Relaxed structures: CaAg2InS4

In CaAg2InS4, every Ag atom was replaced by Li, Cu or Au. Each began in the structure of CaAg2InS4, and the atoms and the lattice relaxed within its symmetry.

CaAg2InS4 (I-42m), relaxed in PBEsol (our DFT code):
{"group": "I-42m", "cell": {"a": 6.886, "c": 7.173}, "sites": [["Ag", "4d", 0, 0.5, 0.25], ["Ca", "2a", 0, 0, 0], ["In", "2b", 0, 0, 0.5], ["S", "8i", 0.2012, 0.2012, 0.2873]]}

CaAg2InS4 (I-42m), relaxed in BEEF-vdW (VASP):
{"group": "I-42m", "cell": {"a": 7.094, "c": 7.346}, "sites": [["Ag", "4d", 0, 0.5, 0.25], ["Ca", "2a", 0, 0, 0], ["In", "2b", 0, 0, 0.5], ["S", "8i", 0.1959, 0.1959, 0.2864]]}

CaAg2InS4 (I-42m), relaxed in r2SCAN+D3(BJ) (our DFT code):
{"group": "I-42m", "cell": {"a": 6.939, "c": 7.177}, "sites": [["Ag", "4d", 0, 0.5, 0.25], ["Ca", "2a", 0, 0, 0], ["In", "2b", 0, 0, 0.5], ["S", "8i", 0.1998, 0.1998, 0.2889]]}

CaAg2InS4 (I-42m), relaxed in HSEsol (our DFT code):
{"group": "I-42m", "cell": {"a": 6.894, "c": 7.195}, "sites": [["Ag", "4d", 0, 0.5, 0.25], ["Ca", "2a", 0, 0, 0], ["In", "2b", 0, 0, 0.5], ["S", "8i", 0.1989, 0.1989, 0.2886]]}

CaAg2InS4 (I-42m), relaxed in HSE06 (our DFT code):
{"group": "I-42m", "cell": {"a": 6.981, "c": 7.31}, "sites": [["Ag", "4d", 0, 0.5, 0.25], ["Ca", "2a", 0, 0, 0], ["In", "2b", 0, 0, 0.5], ["S", "8i", 0.1964, 0.1964, 0.2881]]}

CaAg2InS4 (I-42m), relaxed in vdW-DF-cx (SIESTA):
{"group": "I-42m", "cell": {"a": 6.963, "c": 7.132}, "sites": [["Ag", "4d", 0, 0.5, 0.25], ["Ca", "2a", 0, 0, 0], ["In", "2b", 0, 0, 0.5], ["S", "8i", 0.2029, 0.2029, 0.2865]]}

CaLi2InS4 (I-42m), relaxed in PBEsol (our DFT code):
{"group": "I-42m", "cell": {"a": 6.625, "c": 7.356}, "sites": [["Ca", "2a", 0, 0, 0], ["In", "2b", 0, 0, 0.5], ["Li", "4d", 0, 0.5, 0.25], ["S", "8i", 0.2129, 0.2129, 0.3043]]}

CaLi2InS4 (I-42m), relaxed in BEEF-vdW (VASP):
{"group": "I-42m", "cell": {"a": 6.59, "c": 8.105}, "sites": [["Ca", "2a", 0, 0, 0], ["In", "2b", 0, 0, 0.5], ["Li", "4d", 0, 0.5, 0.25], ["S", "8i", 0.2271, 0.2271, 0.3405]]}

CaLi2InS4 (I-42m), relaxed in r2SCAN+D3(BJ) (our DFT code):
{"group": "I-42m", "cell": {"a": 6.596, "c": 7.534}, "sites": [["Ca", "2a", 0, 0, 0], ["In", "2b", 0, 0, 0.5], ["Li", "4d", 0, 0.5, 0.25], ["S", "8i", 0.2241, 0.2241, 0.3321]]}

CaLi2InS4 (I-42m), relaxed in HSEsol (our DFT code):
{"group": "I-42m", "cell": {"a": 6.597, "c": 7.401}, "sites": [["Ca", "2a", 0, 0, 0], ["In", "2b", 0, 0, 0.5], ["Li", "4d", 0, 0.5, 0.25], ["S", "8i", 0.2234, 0.2234, 0.3318]]}

CaLi2InS4 (I-42m), relaxed in HSE06 (our DFT code):
{"group": "I-42m", "cell": {"a": 6.602, "c": 7.72}, "sites": [["Ca", "2a", 0, 0, 0], ["In", "2b", 0, 0, 0.5], ["Li", "4d", 0, 0.5, 0.25], ["S", "8i", 0.2246, 0.2246, 0.3374]]}

CaLi2InS4 (I-42m), relaxed in vdW-DF-cx (SIESTA) (doubtful: it relaxed to a cell whose proportions differ from the given one's by over 8%):
{"group": "I-42m", "cell": {"a": 6.735, "c": 7.215}, "sites": [["Ca", "2a", 0, 0, 0], ["In", "2b", 0, 0, 0.5], ["Li", "4d", 0, 0.5, 0.25], ["S", "8i", 0.2203, 0.2203, 0.316]]}

CaCu2InS4 (I-42m), relaxed in PBEsol (our DFT code):
{"group": "I-42m", "cell": {"a": 6.436, "c": 7.415}, "sites": [["Ca", "2a", 0, 0, 0], ["Cu", "4d", 0, 0.5, 0.25], ["In", "2b", 0, 0, 0.5], ["S", "8i", 0.217, 0.217, 0.3003]]}

CaCu2InS4 (I-42m), relaxed in BEEF-vdW (VASP):
{"group": "I-42m", "cell": {"a": 6.595, "c": 7.633}, "sites": [["Ca", "2a", 0, 0, 0], ["Cu", "4d", 0, 0.5, 0.25], ["In", "2b", 0, 0, 0.5], ["S", "8i", 0.2148, 0.2148, 0.304]]}

CaCu2InS4 (I-42m), relaxed in r2SCAN+D3(BJ) (our DFT code):
{"group": "I-42m", "cell": {"a": 6.468, "c": 7.441}, "sites": [["Ca", "2a", 0, 0, 0], ["Cu", "4d", 0, 0.5, 0.25], ["In", "2b", 0, 0, 0.5], ["S", "8i", 0.2167, 0.2167, 0.3039]]}

CaCu2InS4 (I-42m), relaxed in HSEsol (our DFT code):
{"group": "I-42m", "cell": {"a": 6.478, "c": 7.366}, "sites": [["Ca", "2a", 0, 0, 0], ["Cu", "4d", 0, 0.5, 0.25], ["In", "2b", 0, 0, 0.5], ["S", "8i", 0.2124, 0.2124, 0.2967]]}

CaCu2InS4 (I-42m), relaxed in HSE06 (our DFT code):
{"group": "I-42m", "cell": {"a": 6.551, "c": 7.471}, "sites": [["Ca", "2a", 0, 0, 0], ["Cu", "4d", 0, 0.5, 0.25], ["In", "2b", 0, 0, 0.5], ["S", "8i", 0.211, 0.211, 0.2972]]}

CaCu2InS4 (I-42m), relaxed in vdW-DF-cx (SIESTA):
{"group": "I-42m", "cell": {"a": 6.53, "c": 7.341}, "sites": [["Ca", "2a", 0, 0, 0], ["Cu", "4d", 0, 0.5, 0.25], ["In", "2b", 0, 0, 0.5], ["S", "8i", 0.2167, 0.2167, 0.2963]]}

CaAu2InS4 (I-42m), unstable to distortion according to a learned potential, relaxed in PBEsol (our DFT code):
{"group": "I-42m", "cell": {"a": 6.867, "c": 7.159}, "sites": [["Au", "4d", 0, 0.5, 0.25], ["Ca", "2a", 0, 0, 0], ["In", "2b", 0, 0, 0.5], ["S", "8i", 0.2023, 0.2023, 0.2845]]}

CaAu2InS4 (I-42m), unstable to distortion according to a learned potential, relaxed in BEEF-vdW (VASP):
{"group": "I-42m", "cell": {"a": 7.05, "c": 7.345}, "sites": [["Au", "4d", 0, 0.5, 0.25], ["Ca", "2a", 0, 0, 0], ["In", "2b", 0, 0, 0.5], ["S", "8i", 0.1976, 0.1976, 0.284]]}

CaAu2InS4 (I-42m), unstable to distortion according to a learned potential, relaxed in r2SCAN+D3(BJ) (our DFT code):
{"group": "I-42m", "cell": {"a": 6.906, "c": 7.165}, "sites": [["Au", "4d", 0, 0.5, 0.25], ["Ca", "2a", 0, 0, 0], ["In", "2b", 0, 0, 0.5], ["S", "8i", 0.2009, 0.2009, 0.2859]]}

CaAu2InS4 (I-42m), unstable to distortion according to a learned potential, relaxed in HSEsol (our DFT code):
{"group": "I-42m", "cell": {"a": 6.862, "c": 7.18}, "sites": [["Au", "4d", 0, 0.5, 0.25], ["Ca", "2a", 0, 0, 0], ["In", "2b", 0, 0, 0.5], ["S", "8i", 0.1999, 0.1999, 0.2858]]}

CaAu2InS4 (I-42m), unstable to distortion according to a learned potential, relaxed in HSE06 (our DFT code):
{"group": "I-42m", "cell": {"a": 6.93, "c": 7.311}, "sites": [["Au", "4d", 0, 0.5, 0.25], ["Ca", "2a", 0, 0, 0], ["In", "2b", 0, 0, 0.5], ["S", "8i", 0.1978, 0.1978, 0.2856]]}

CaAu2InS4 (I-42m), unstable to distortion according to a learned potential, relaxed in vdW-DF-cx (SIESTA):
{"group": "I-42m", "cell": {"a": 6.969, "c": 7.103}, "sites": [["Au", "4d", 0, 0.5, 0.25], ["Ca", "2a", 0, 0, 0], ["In", "2b", 0, 0, 0.5], ["S", "8i", 0.2029, 0.2029, 0.2828]]}

CaLi2InS4 (I-42m), held on the lattice of CaAg2InS4, relaxed in r2SCAN (our DFT code):
{"group": "I-42m", "cell": {"a": 6.975, "c": 7.268}, "sites": [["Ca", "2a", 0, 0, 0], ["In", "2b", 0, 0, 0.5], ["Li", "4d", 0, 0.5, 0.25], ["S", "8i", 0.2009, 0.2009, 0.2952]]}

CaLi2InS4 (I-42m), held on the lattice of CaAg2InS4, relaxed in PBEsol (our DFT code):
{"group": "I-42m", "cell": {"a": 6.886, "c": 7.173}, "sites": [["Ca", "2a", 0, 0, 0], ["In", "2b", 0, 0, 0.5], ["Li", "4d", 0, 0.5, 0.25], ["S", "8i", 0.2045, 0.2045, 0.2947]]}

CaLi2InS4 (I-42m), held on the lattice of CaAg2InS4, relaxed in BEEF-vdW (VASP):
{"group": "I-42m", "cell": {"a": 7.094, "c": 7.345}, "sites": [["Ca", "2a", 0, 0, 0], ["In", "2b", 0, 0, 0.5], ["Li", "4d", 0, 0.5, 0.25], ["S", "8i", 0.1985, 0.1985, 0.2916]]}

CaLi2InS4 (I-42m), held on the lattice of CaAg2InS4, relaxed in r2SCAN+D3(BJ) (our DFT code):
{"group": "I-42m", "cell": {"a": 6.939, "c": 7.177}, "sites": [["Ca", "2a", 0, 0, 0], ["In", "2b", 0, 0, 0.5], ["Li", "4d", 0, 0.5, 0.25], ["S", "8i", 0.2046, 0.2046, 0.2987]]}

CaLi2InS4 (I-42m), held on the lattice of CaAg2InS4, relaxed in HSEsol (our DFT code):
{"group": "I-42m", "cell": {"a": 6.894, "c": 7.195}, "sites": [["Ca", "2a", 0, 0, 0], ["In", "2b", 0, 0, 0.5], ["Li", "4d", 0, 0.5, 0.25], ["S", "8i", 0.2002, 0.2002, 0.2922]]}

CaLi2InS4 (I-42m), held on the lattice of CaAg2InS4, relaxed in HSE06 (our DFT code):
{"group": "I-42m", "cell": {"a": 6.98, "c": 7.311}, "sites": [["Ca", "2a", 0, 0, 0], ["In", "2b", 0, 0, 0.5], ["Li", "4d", 0, 0.5, 0.25], ["S", "8i", 0.1974, 0.1974, 0.2911]]}

CaLi2InS4 (I-42m), held on the lattice of CaAg2InS4, relaxed in vdW-DF-cx (SIESTA):
{"group": "I-42m", "cell": {"a": 6.963, "c": 7.131}, "sites": [["Ca", "2a", 0, 0, 0], ["In", "2b", 0, 0, 0.5], ["Li", "4d", 0, 0.5, 0.25], ["S", "8i", 0.2085, 0.2085, 0.2975]]}
